Crystal record: Pd2Pt4Ge3 (Amm2)

The starting structure is that of Pt2Ge (P-62m), with 1/3 of the Pt replaced by Pd in one ordered arrangement.

Structure relaxed by PBE in the program Quantum ESPRESSO. Relaxed separately: the machine-learned potential PET-OMat-S.

Computing times, on virtual CPUs of a shared server
Method | k-points | One run
PBE (Quantum ESPRESSO) | 9×6×6 | 2.9 min on 8 CPUs
PET-OMat-S | n/a | under 1 s on 1 CPU
One run is the wall time to compute the 9-atom cell from scratch, at fixed geometry with those k-points, plus any analysis of its bands, orbitals and charges, which differs between methods.

The density of states is a broadened average over interpolated bands, and can be 20% or more from the value at the Fermi level itself.

The crystal is orthorhombic (Amm2). Its primitive cell in POSCAR format:
Pd2Pt4Ge3
1.0
3.6588 0 0
0 5.7572 3.3546
0 -5.7572 3.3546
Ge Pd Pt
3 2 4
Direct
0 0.3334 0.6625
0 0.6625 0.3334
0.5 0.9997 0.9997
0.5 0.0048 0.6092
0.5 0.6092 0.0048
0.5 0.3919 0.3919
0 0.2686 0.9971
0 0.7328 0.7328
0 0.9971 0.2686

Method | Formation energy (eV/atom) | Volume per atom (Å³) | Bulk modulus (GPa) | Density of states at E_F (states/eV per atom)
PBE | −0.442 | 15.70 | n/a | 0.21
PET-OMat-S | −0.445 | 15.81 | 170 | n/a

It has no band gap in PBE.

At 0 K, PET-OMat-S finds a vibration that is very soft or unstable.